Computed properties of RhCo (Cmmm)

RhCo was built from RuFe (Cmmm; itself made from Fe by substitution) by replacing Ru by Rh, then replacing Fe by Co.

The geometry is from LDA (VASP, 500 eV cutoff) under symmetry constraints. Single-point runs followed with all-electron WC (FLEUR). Values from the machine-learned potential PET-OMat-S follow a separate relaxation.

Computing times, on virtual CPUs of a shared server
Method | k-points | One run
LDA (VASP) | 17×17×9 | not given
WC (FLEUR) | 17×17×9 | 5.1 min on 4 CPUs
PET-OMat-S | n/a | under 1 s on 1 CPU
One run is the wall time to compute the 2-atom cell from scratch, at fixed geometry with those k-points, plus any analysis of its bands, orbitals and charges, which differs between methods.

A machine-learned potential finds that this structure, once disturbed, distorts and gains at least 184 meV per atom. The density of states is a broadened average over interpolated bands, and can be 20% or more from the value at the Fermi level itself. The Fermi velocity is from interpolated bands, which at times puts it 10 to 20% too low. Bulk RhCo was computed with parallel spins. At its relaxed geometry under LDA, the lower of two antiparallel starts ends within 15 meV per magnetic atom, so the true order is left open.

data_RhCo
_symmetry_space_group_name_H-M 'Cmmm'
_symmetry_Int_Tables_number 65
_cell_length_a 2.628
_cell_length_b 4.378
_cell_length_c 4.229
_cell_angle_alpha 90
_cell_angle_beta 90
_cell_angle_gamma 90
loop_
_atom_site_label
_atom_site_fract_x
_atom_site_fract_y
_atom_site_fract_z
Co1 0 0 0
Rh1 0 0.5 0.5

Property | LDA | PET-OMat-S | WC
Formation energy (eV/atom) | 0.313 | 0.226 | n/a
Spin moment per atom (μB) | 0.98 | n/a | 1.15
Volume per atom (Å³) | 12.16 | 13.15 | n/a
Density of states at E_F (states/eV per atom) | 2.00 | n/a | 1.58
Mean Fermi velocity (10⁵ m/s) | 2.8 | n/a | 3.2

It has no band gap in LDA, and the states at the Fermi level are mainly Co d and Rh d.

A sample of this composition has been made, with a cell that fits Fm-3m (Koester and Horn, 1952).

At 0 K, PET-OMat-S finds it unstable against strain. In LDA it is unstable against its elements.